Orthorhombic Sc6CoNi from first principles

This crystal was derived from Sc6CoNi (I4/mmm) by rearranging the Co and Ni atoms into a pattern of space group Pmmm.

The geometry is from PBEsol (VASP, 450 eV cutoff) under symmetry constraints. Single-point runs followed with r2SCAN (VASP) and BEEF-vdW (VASP). Values from the machine-learned potential PET-OMat-S follow a separate relaxation.

Computing times, on virtual CPUs of a shared Intel Xeon server
Method | k-points | One run
PBEsol (VASP) | 13×7×5 | 3.1 min on 16 CPUs
BEEF-vdW (VASP) | 13×7×5 | 6.9 min on 6 CPUs
r2SCAN (VASP) | 13×7×5 | 35 min on 16 CPUs
PET-OMat-S | n/a | under 1 s on 1 CPU
One run is the wall time to compute the 8-atom cell from scratch, at fixed geometry with those k-points, plus any analysis of its bands, orbitals and charges, which differs between methods.

BEEF-vdW is a GGA with nonlocal correlation for dispersion forces, fitted with surface chemistry in mind. The density of states is a broadened average over interpolated bands, and can be 20% or more from the value at the Fermi level itself. The spins were started parallel, and another order may lie lower. The k-mesh alone can make changes of about 3% in the density of states, so its trend here is hardly resolved.

The crystal is orthorhombic (Pmmm). Its primitive cell in extended XYZ format, in Å:
8
Lattice="0 3.1475 0 6.3182 0 0 0 0 -7.8235" pbc="T T T"
Sc 3.159 0 -3.868
Sc 0 0 -3.868
Sc 1.556 1.574 -1.444
Sc 4.762 1.574 -1.444
Sc 1.556 1.574 -6.292
Sc 4.762 1.574 -6.292
Co 0 0 -7.78
Ni 3.159 0 -7.78

Property | Method and value
Formation energy (eV/atom) | PBEsol gives −0.171, PET-OMat-S gives −0.174
Spin moment per atom (μB) | PBEsol gives 0.07, r2SCAN gives 0.56, BEEF-vdW gives 0.01
Volume per atom (Å³) | PBEsol gives 19.45, PET-OMat-S gives 20.33
Bulk modulus (GPa) | PET-OMat-S gives 64
Density of states at E_F (states/eV per atom) | PBEsol gives 1.48, r2SCAN gives 0.76, BEEF-vdW gives 1.48

It has no band gap in PBEsol, and the states at the Fermi level are mainly Sc d.

At 0 K, PET-OMat-S finds no imaginary vibration in a supercell of 64 atoms.